Monoclinic Co2Fe4Ni3 from first principles

This crystal was built from Co2Pt4Ni3 (C2/m) by replacing Pt by Fe.

How was it computed?
PBEsol: plane-wave DFT (VASP), gave the structure
PET-OMat-S: machine-learned potential, relaxed for itself

Computing times, on virtual CPUs of a shared Intel Xeon server
Method | k-points | One run
PBEsol (VASP) | 12×12×5 | not given
PET-OMat-S | n/a | under 1 s on 1 CPU
PBEsol+DMFT (w2dynamics) | 14×14×6 | 17 min on 16 CPUs
One run is the wall time to compute the 9-atom cell from scratch, at fixed geometry with those k-points, plus any analysis of its bands, orbitals and charges, which differs between methods. DMFT's k-points and times are for primitive cells, which can have fewer atoms, and one run covers its bands and all the iterations of its loop.

The density of states is a broadened average over interpolated bands, and can be 20% or more from the value at the Fermi level itself. The spins were started parallel, and another order may lie lower.

Where are the atoms?
data_Co2Fe4Ni3
_symmetry_space_group_name_H-M 'C2/m'
_symmetry_Int_Tables_number 12
_cell_length_a 12.948
_cell_length_b 2.44
_cell_length_c 6.803
_cell_angle_alpha 90
_cell_angle_beta 115.99
_cell_angle_gamma 90
loop_
_atom_site_label
_atom_site_fract_x
_atom_site_fract_y
_atom_site_fract_z
Co1 0.3329 0 0.0047
Ni1 0 0 0
Ni2 0.1474 0 0.6674
Fe1 0.1869 0 0.3287
Fe2 0.5186 0 0.331

What does the calculation predict?
Property | Method and value
Formation energy (eV/atom) | PBEsol gives 0.037, PET-OMat-S gives 0.021
Spin moment per atom (μB) | PBEsol gives 1.65
Volume per atom (Å³) | PBEsol gives 10.73, PET-OMat-S gives 11.18
Bulk modulus (GPa) | PET-OMat-S gives 126
Density of states at E_F (states/eV per atom) | PBEsol gives 1.01

It has no band gap in PBEsol, and the states at the Fermi level are mainly Fe d, Ni d and Co d. Dynamical mean-field theory (PBEsol+DMFT in w2dynamics; U = 7.3 eV and J = 0.88 eV on Co d; U = 6.6 eV and J = 0.82 eV on Fe d; U = 8.5 eV and J = 0.93 eV on Ni d) describes the paramagnet at 600 K. Such results depend on U and J. The paramagnet is a bad metal, in which d electrons of Fe scatter too strongly to form quasiparticles, so it has no mass enhancement. It has unscreened d moments of up to 1.8 μB.

What is known of its stability?
At 0 K, PET-OMat-S finds no imaginary vibration in a supercell of 36 atoms. In PBEsol it is unstable against its elements.